Relaxed structures: Zr

In pure Zr, every Zr atom was replaced by Sc, V, Nb or Hf. Each began in the structure of Zr, and the atoms and the lattice relaxed within its symmetry.

Zr (P63/mmc), relaxed in LDA (GPAW):
{"group": "P6_3/mmc", "cell": {"a": 3.14, "c": 5.075}, "sites": [["Zr", "2c", "1/3", "2/3", 0.25]]}

Nb (P63/mmc), unstable to distortion according to a learned potential, relaxed in LDA (GPAW):
{"group": "P6_3/mmc", "cell": {"a": 2.799, "c": 5.164}, "sites": [["Nb", "2c", "1/3", "2/3", 0.25]]}

Nb (P63/mmc), unstable to distortion according to a learned potential, relaxed in PBE (VASP):
{"group": "P6_3/mmc", "cell": {"a": 2.881, "c": 5.25}, "sites": [["Nb", "2c", "1/3", "2/3", 0.25]]}
